Mg4Pt2Ag (R-3m)

The starting structure is a calculated one from the Alexandria database (agm005836224).

Structure relaxed by r2SCAN in our DFT code. Relaxed separately: PBEsol (VASP), LDA+SOC (our DFT code) and the machine-learned potential PET-MAD-S 1.6.

Computing times, on virtual CPUs of a shared AMD EPYC server
Method | k-points | One run
r2SCAN (our DFT code) | 10×10×10 | 74 s on 1 CPU
r2SCAN (VASP) | 10×10×10 | not given
PBEsol (VASP) | 10×10×10 | not given
LDA+SOC (our DFT code) | 10×10×10 | 66 s on 2 CPUs
r2SCAN+SOC (our DFT code) | 10×10×10 | 80 s on 4 CPUs
TM (VASP) | 10×10×10 | not given
HSE06 (our DFT code) | 10×10×10 | 62 s on 16 CPUs
HSEsol (our DFT code) | 10×10×10 | 60 s on 16 CPUs
PET-MAD-S 1.6 | n/a | under 1 s on 1 CPU
One run is the wall time to compute the 7-atom cell from scratch, at fixed geometry with those k-points, plus any analysis of its bands, orbitals and charges, which differs between methods.

The density of states is a broadened average over interpolated bands, and can be 20% or more from the value at the Fermi level itself. The k-mesh alone can make changes of about 3% in the density of states, so its trend here is hardly resolved.

Formation energy (eV/atom): r2SCAN gives −0.642, PBEsol gives −0.586, LDA+SOC gives −0.590, PET-MAD-S 1.6 gives −0.650
Volume per atom (Å³): r2SCAN gives 17.99, PBEsol gives 17.81, LDA+SOC gives 17.15, PET-MAD-S 1.6 gives 18.00
Bulk modulus (GPa): PET-MAD-S 1.6 gives 79
Density of states at E_F (states/eV per atom): r2SCAN gives 0.34, PBEsol gives 0.35, LDA+SOC gives 0.33

It has no band gap in r2SCAN. It has none in HSE06 or HSEsol either. The force field EAM has no result, as it relaxes the crystal to another structure.

At 0 K, PET-MAD-S 1.6 finds no imaginary vibration in a supercell of 56 atoms.

{"space_group": "R-3m (No. 166, hexagonal axes)", "abc_angstrom": [4.51, 4.51, 21.451], "angles": [90, 90, 120], "sites": [["Mg", "6c", 0, 0, 0.1309], ["Mg", "6c", 0, 0, 0.3853], ["Ag", "3a", 0, 0, 0], ["Pt", "6c", 0, 0, 0.2553]]}